Relaxed structures: Mg2TaPd9

In Mg2TaPd9, a fraction x of the Mg atoms was replaced by Cd. Every composition used one cell of 24 atoms with 4 of these sites, and the atoms and the lattice relaxed.

Mg2TaPd9 (P4/mmm), relaxed in r2SCAN:
{"group": "P4/mmm", "cell": {"a": 3.927, "c": 11.845}, "sites": [["Mg", "2g", 0, 0, 0.3365], ["Pd", "1c", 0.5, 0.5, 0], ["Pd", "2e", 0, 0.5, 0.5], ["Pd", "2h", 0.5, 0.5, 0.3293], ["Pd", "4i", 0, 0.5, 0.1608], ["Ta", "1a", 0, 0, 0]]}

Mg2TaPd9 (P4/mmm), relaxed in PBEsol:
{"group": "P4/mmm", "cell": {"a": 3.905, "c": 11.752}, "sites": [["Mg", "2g", 0, 0, 0.3361], ["Pd", "1c", 0.5, 0.5, 0], ["Pd", "2e", 0, 0.5, 0.5], ["Pd", "2h", 0.5, 0.5, 0.3299], ["Pd", "4i", 0, 0.5, 0.1614], ["Ta", "1a", 0, 0, 0]]}

Mg3CdTa2Pd18 (I4mm), relaxed in PBEsol:
{"group": "I4mm", "cell": {"a": 5.531, "c": 23.602}, "sites": [["Cd", "2a", 0, 0, 0.1677], ["Mg", "2a", 0, 0, 0.3323], ["Mg", "2a", 0, 0, 0.6681], ["Mg", "2a", 0, 0, 0.8325], ["Pd", "4b", 0, 0.5, 0.1649], ["Pd", "4b", 0, 0.5, 0.3356], ["Pd", "4b", 0, 0.5, 0.4995], ["Pd", "8c", 0.2486, 0.2486, 0.7511], ["Pd", "8c", 0.2494, 0.2494, 0.5796], ["Pd", "8c", 0.2499, 0.2499, 0.9193], ["Ta", "2a", 0, 0, 0.5], ["Ta", "2a", 0, 0, 0.9993]]}

MgCdTaPd9 (I4/mmm), relaxed in PBEsol:
{"group": "I4/mmm", "cell": {"a": 5.537, "c": 23.7}, "sites": [["Cd", "4e", 0, 0, 0.1672], ["Mg", "4e", 0, 0, 0.3324], ["Pd", "4c", 0, 0.5, 0], ["Pd", "8f", 0.25, 0.25, 0.25], ["Pd", "8g", 0, 0.5, 0.1643], ["Pd", "16m", 0.2494, 0.2494, 0.4203], ["Ta", "2a", 0, 0, 0], ["Ta", "2b", 0, 0, 0.5]]}

MgCd3Ta2Pd18 (I4mm), relaxed in PBEsol:
{"group": "I4mm", "cell": {"a": 5.544, "c": 23.782}, "sites": [["Cd", "2a", 0, 0, 0.1672], ["Cd", "2a", 0, 0, 0.3331], ["Cd", "2a", 0, 0, 0.6672], ["Mg", "2a", 0, 0, 0.8328], ["Pd", "4b", 0, 0.5, 0.1643], ["Pd", "4b", 0, 0.5, 0.3362], ["Pd", "4b", 0, 0.5, 0.4996], ["Pd", "8c", 0.2486, 0.2486, 0.751], ["Pd", "8c", 0.2494, 0.2494, 0.9203], ["Pd", "8c", 0.2499, 0.2499, 0.5788], ["Ta", "2a", 0, 0, 0.5001], ["Ta", "2a", 0, 0, 0.9994]]}

Cd2TaPd9 (P4/mmm), relaxed in r2SCAN:
{"group": "P4/mmm", "cell": {"a": 3.95, "c": 12.063}, "sites": [["Cd", "2g", 0, 0, 0.3336], ["Pd", "1c", 0.5, 0.5, 0], ["Pd", "2e", 0, 0.5, 0.5], ["Pd", "2h", 0.5, 0.5, 0.3262], ["Pd", "4i", 0, 0.5, 0.1565], ["Ta", "1a", 0, 0, 0]]}

Cd2TaPd9 (P4/mmm), relaxed in PBEsol:
{"group": "P4/mmm", "cell": {"a": 3.924, "c": 11.934}, "sites": [["Cd", "2g", 0, 0, 0.3336], ["Pd", "1c", 0.5, 0.5, 0], ["Pd", "2e", 0, 0.5, 0.5], ["Pd", "2h", 0.5, 0.5, 0.3274], ["Pd", "4i", 0, 0.5, 0.1577], ["Ta", "1a", 0, 0, 0]]}
